Relaxed structures: GaN

In GaN, one Ga atom in 16 was replaced by Si or Sn. All runs used one cell of 32 atoms, in which the atoms and the lattice relaxed.

Si substituting for Ga in GaN (F-43m), 1 in 16, relaxed in PBEsol (Quantum ESPRESSO):
{"group": "I-43m", "cell": {"a": 8.996}, "sites": [["Ga", "6b", 0, 0, 0.5], ["Ga", "24g", 0.0019, 0.2492, 0.7508], ["N", "8c", 0.1146, 0.1146, 0.1146], ["N", "24g", 0.1246, 0.3737, 0.3737], ["Si", "2a", 0, 0, 0]]}

Sn substituting for Ga in GaN (F-43m), 1 in 16, relaxed in PBEsol (Quantum ESPRESSO):
{"group": "I-43m", "cell": {"a": 9.088}, "sites": [["Ga", "6b", 0, 0, 0.5], ["Ga", "24g", 0.0012, 0.2532, 0.7468], ["N", "8c", 0.1322, 0.1322, 0.1322], ["N", "24g", 0.124, 0.124, 0.6252], ["Sn", "2a", 0, 0, 0]]}
